MgCdZnS3 (P3m1)

This crystal was built from MgCdZnTe3 (P3m1; itself made from CdTe by substitution) by replacing Te by S.

Method
We optimised the atoms and lattice with plane-wave PBE in VASP, keeping the symmetry. We then ran r2SCAN+D3(BJ) (GPAW) on the result. For comparison we relaxed it with the machine-learned potential PET-OMAD-S+D3(BJ).

Computing times, on virtual CPUs of a shared server
Method | k-points | One run
PBE (VASP) | 7×7×1 | not given
r2SCAN+D3(BJ) (GPAW) | 7×7×1 | 3.8 min on 4 CPUs
PET-OMAD-S+D3(BJ) | n/a | under 1 s on 1 CPU
One run is the wall time to compute the 12-atom cell from scratch, at fixed geometry with those k-points, plus any analysis of its bands, orbitals and charges, which differs between methods.

The formation energy's elemental references include the S8 molecule.

Structure
data_MgCdZnS3
_symmetry_space_group_name_H-M 'P3m1'
_symmetry_Int_Tables_number 156
_cell_length_a 4.018
_cell_length_b 4.018
_cell_length_c 19.788
_cell_angle_alpha 90
_cell_angle_beta 90
_cell_angle_gamma 120
loop_
_atom_site_label
_atom_site_fract_x
_atom_site_fract_y
_atom_site_fract_z
Mg1 0 0 0.0056
Mg2 0.6667 0.3333 0.3265
Zn1 0.3333 0.6667 0.1669
Zn2 0.3333 0.6667 0.6665
Cd1 0 0 0.5015
Cd2 0.6667 0.3333 0.8355
S1 0 0 0.1301
S2 0.3333 0.6667 0.2859
S3 0.6667 0.3333 0.4506
S4 0 0 0.6308
S5 0.3333 0.6667 0.7853
S6 0.6667 0.3333 0.9647

Properties
Property | PBE | PET-OMAD-S+D3(BJ) | r2SCAN+D3(BJ)
Band gap (eV) | 1.61 | n/a | 2.08
Formation energy (eV/atom) | −0.930 | −0.990 | n/a
Volume per atom (Å³) | 23.05 | 21.46 | n/a
Bulk modulus (GPa) | 58 | 67 | n/a

In PBE the gap is direct; the valence edge is mainly S p; the conduction edge is mainly S s and Zn s.

Stability
At 0 K, PBE finds no imaginary vibration at the zone centre.